Relaxed structures: AgCuZn3

Films of AgCuZn3 with (11-20) faces were cut to different thicknesses. Each has the bulk's composition, and bare surfaces. The in-plane lattice was held at the bulk's, and all atoms relaxed.

The (11-20) surface of AgCuZn3 (P3m1), 4.2 Å film, relaxed in PBE (Quantum ESPRESSO):
10
Lattice="5.2348 0 0 0 7.3221 0 0 0 15.1225" pbc="T T F"
Ag 4.626 6.093 6.221
Zn 4.942 3.453 6.41
Zn 3.399 1.204 6.509
Cu 0.72 1.161 6.693
Zn 2.017 6.394 7.019
Zn 2.017 2.733 8.104
Cu 0.72 4.822 8.43
Zn 3.399 4.865 8.614
Zn 4.942 7.114 8.712
Ag 4.626 2.432 8.902

The (11-20) surface of AgCuZn3 (P3m1), 6.4 Å film, relaxed in PBE (Quantum ESPRESSO):
15
Lattice="5.2348 0 0 0 7.3221 0 0 0 17.2451" pbc="T T F"
Zn 0.576 3.689 6.378
Ag 4.408 6.051 6.461
Cu 0.645 1.22 6.56
Zn 3.201 1.125 6.651
Zn 1.79 6.18 6.65
Zn 0.183 0.001 8.623
Zn 1.824 2.464 8.623
Ag 4.421 2.531 8.623
Cu 0.592 4.862 8.623
Zn 3.149 4.866 8.623
Zn 3.201 1.125 10.594
Zn 1.79 6.18 10.595
Cu 0.645 1.22 10.685
Ag 4.408 6.051 10.784
Zn 0.576 3.689 10.867

The (11-20) surface of AgCuZn3 (P3m1), 8.5 Å film, relaxed in PBE (Quantum ESPRESSO):
20
Lattice="5.2348 0 0 0 7.3221 0 0 0 19.3676" pbc="T T F"
Zn 1.07 3.623 6.44
Ag 4.433 5.938 6.5
Cu 0.619 1.136 6.602
Zn 3.133 1.057 6.59
Zn 1.805 6.182 6.653
Ag 4.366 2.632 8.292
Cu 0.639 4.921 8.621
Zn 5.146 0.022 8.712
Zn 3.192 4.968 8.747
Zn 1.772 2.47 8.796
Zn 3.192 1.307 10.621
Zn 1.772 6.131 10.572
Cu 0.639 1.26 10.747
Zn 5.146 3.683 10.656
Ag 4.366 6.293 11.075
Zn 1.805 2.521 12.714
Zn 3.133 4.718 12.777
Cu 0.619 4.797 12.766
Ag 4.433 2.277 12.868
Zn 1.07 7.285 12.928
